Crystal record: Pd7Al (I4/mmm)

This crystal was derived from Ni7Al (I4/mmm) by replacing Ni by Pd.

PBEsol: plane-wave DFT (our DFT code), gave the structure
HSE06: hybrid DFT (our DFT code), relaxed for itself
SevenNet-l3i5: machine-learned potential, relaxed for itself
r2SCAN: meta-GGA DFT (VASP), at the PBEsol geometry

Computing times, on virtual CPUs of a shared Intel Xeon server
Method | k-points | One run
PBEsol (our DFT code) | 10×10×10 | 69 s on 1 CPU
r2SCAN (VASP) | 10×10×10 | not given
HSE12 (our DFT code) | 8×8×8 | 98 s on 12 CPUs
HSE06 (our DFT code) | 8×8×8 | 73 s on 12 CPUs
SevenNet-l3i5 | n/a | 1.3 s on 1 CPU
One run is the wall time to compute the 8-atom cell from scratch, at fixed geometry with those k-points, plus any analysis of its bands, orbitals and charges, which differs between methods.

HSE06 tends to make a metal's bands too wide and its moments too large, so a GGA is often nearer to measurement. The density of states is a broadened average over interpolated bands, and can be 20% or more from the value at the Fermi level itself.

The crystal is tetragonal (I4/mmm). Its primitive cell in extended XYZ format, in Å:
8
Lattice="0 -3.8613 0 -3.8613 0 0 1.9306 -1.9306 -7.7103" pbc="T T T"
Al -1.931 -1.931 0
Pd 0 0 0
Pd -1.931 -1.931 -3.873
Pd 0 -3.861 -3.837
Pd -1.931 -3.861 -5.835
Pd 0 -1.931 -1.875
Pd 0 -1.931 -5.835
Pd -1.931 -3.861 -1.875

Property | PBEsol | HSE06 | SevenNet-l3i5 | r2SCAN
Formation energy (eV/atom) | −0.342 | −0.422 | −0.335 | n/a
Volume per atom (Å³) | 14.37 | 14.71 | 15.19 | n/a
Bulk modulus (GPa) | n/a | n/a | 178 | n/a
Density of states at E_F (states/eV per atom) | 1.11 | 0.75 | n/a | 1.02
Highest phonon at Γ (cm⁻¹) | 253 | n/a | 219 | n/a

It has no band gap in PBEsol, and the states at the Fermi level are mainly Pd d. It has none in HSE12 or HSE06 either.

At 0 K, PBEsol finds no imaginary vibration at the zone centre.